Relaxed structures: NbCo3NiAg

Hydrostatic pressure was applied to NbCo3NiAg. The atoms and the lattice relaxed at each pressure.

NbCo3NiAg (R3m), spin-polarized, relaxed in r2SCAN:
{"group": "R3m", "cell": {"a": 4.7, "c": 11.997}, "sites": [["Ag", "3a", 0, 0, 0.251], ["Co", "9b", 0.168, 0.336, 0.4574], ["Nb", "3a", 0, 0, 0.0043], ["Ni", "3a", 0, 0, 0.6226]]}

NbCo3NiAg (R3m), spin-polarized, relaxed in HSE06 (doubtful):
{"group": "R3m", "cell": {"a": 4.753, "c": 12.23}, "sites": [["Ag", "3a", 0, 0, 0.2495], ["Co", "9b", 0.002, 0.501, 0.1242], ["Nb", "3a", 0, 0, 0.0035], ["Ni", "3a", 0, 0, 0.6245]]}

NbCo3NiAg (R3m), at 2 GPa, spin-polarized, relaxed in r2SCAN:
{"group": "R3m", "cell": {"a": 4.686, "c": 11.948}, "sites": [["Ag", "3a", 0, 0, 0.251], ["Co", "9b", 0.168, 0.3359, 0.4574], ["Nb", "3a", 0, 0, 0.0041], ["Ni", "3a", 0, 0, 0.6227]]}

NbCo3NiAg (R3m), at 2 GPa, spin-polarized, relaxed in PBEsol:
{"group": "R3m", "cell": {"a": 4.66, "c": 11.586}, "sites": [["Ag", "3a", 0, 0, 0.2502], ["Co", "9b", 0.0002, 0.5001, 0.1245], ["Nb", "3a", 0, 0, 0.0023], ["Ni", "3a", 0, 0, 0.6241]]}

NbCo3NiAg (R3m), at 2 GPa, spin-polarized, relaxed in HSE06 (doubtful):
{"group": "R3m", "cell": {"a": 4.735, "c": 12.166}, "sites": [["Ag", "3a", 0, 0, 0.2496], ["Co", "9b", 0.0017, 0.5009, 0.1242], ["Nb", "3a", 0, 0, 0.0033], ["Ni", "3a", 0, 0, 0.6245]]}

NbCo3NiAg (R3m), at 4 GPa, spin-polarized, relaxed in r2SCAN:
{"group": "R3m", "cell": {"a": 4.672, "c": 11.902}, "sites": [["Ag", "3a", 0, 0, 0.251], ["Co", "9b", 0.1679, 0.3359, 0.4574], ["Nb", "3a", 0, 0, 0.004], ["Ni", "3a", 0, 0, 0.6227]]}

NbCo3NiAg (R3m), at 4 GPa, spin-polarized, relaxed in PBEsol:
{"group": "R3m", "cell": {"a": 4.648, "c": 11.545}, "sites": [["Ag", "3a", 0, 0, 0.2502], ["Co", "9b", 0.0002, 0.5001, 0.1245], ["Nb", "3a", 0, 0, 0.0022], ["Ni", "3a", 0, 0, 0.6242]]}

NbCo3NiAg (R3m), at 4 GPa, spin-polarized, relaxed in HSE06 (doubtful):
{"group": "R3m", "cell": {"a": 4.717, "c": 12.106}, "sites": [["Ag", "3a", 0, 0, 0.2498], ["Co", "9b", 0.0015, 0.5007, 0.1242], ["Nb", "3a", 0, 0, 0.003], ["Ni", "3a", 0, 0, 0.6244]]}

NbCo3NiAg (R3m), at 6 GPa, spin-polarized, relaxed in r2SCAN:
{"group": "R3m", "cell": {"a": 4.658, "c": 11.858}, "sites": [["Ag", "3a", 0, 0, 0.251], ["Co", "9b", 0.1679, 0.3358, 0.4575], ["Nb", "3a", 0, 0, 0.0039], ["Ni", "3a", 0, 0, 0.6227]]}

NbCo3NiAg (R3m), at 6 GPa, spin-polarized, relaxed in PBEsol:
{"group": "R3m", "cell": {"a": 4.637, "c": 11.507}, "sites": [["Ag", "3a", 0, 0, 0.2502], ["Co", "9b", 0.0003, 0.5002, 0.1245], ["Nb", "3a", 0, 0, 0.0021], ["Ni", "3a", 0, 0, 0.6242]]}

NbCo3NiAg (R3m), at 6 GPa, spin-polarized, relaxed in HSE06:
{"group": "R3m", "cell": {"a": 4.679, "c": 12.068}, "sites": [["Ag", "3a", 0, 0, 0.2501], ["Co", "9b", 0.1673, 0.3346, 0.4577], ["Nb", "3a", 0, 0, 0.0031], ["Ni", "3a", 0, 0, 0.6238]]}
